Relaxed structures: Ti2CSi

In Ti2CSi at 2 GPa, every Si atom was replaced by Al or Nb. Each began in the structure of Ti2CSi, and the atoms and the lattice relaxed at 2 GPa within its symmetry.

Ti2CAl (R-3m), at 2 GPa, relaxed in PBE (VASP):
{"group": "R-3m", "cell": {"a": 3.054, "c": 20.584}, "sites": [["Al", "3a", 0, 0, 0], ["C", "3b", 0, 0, 0.5], ["Ti", "6c", 0, 0, 0.2224]]}

Ti2CNb (R-3m), at 2 GPa, relaxed in PBE (VASP):
{"group": "R-3m", "cell": {"a": 2.996, "c": 22.007}, "sites": [["C", "3b", 0, 0, 0.5], ["Nb", "3a", 0, 0, 0], ["Ti", "6c", 0, 0, 0.2211]]}
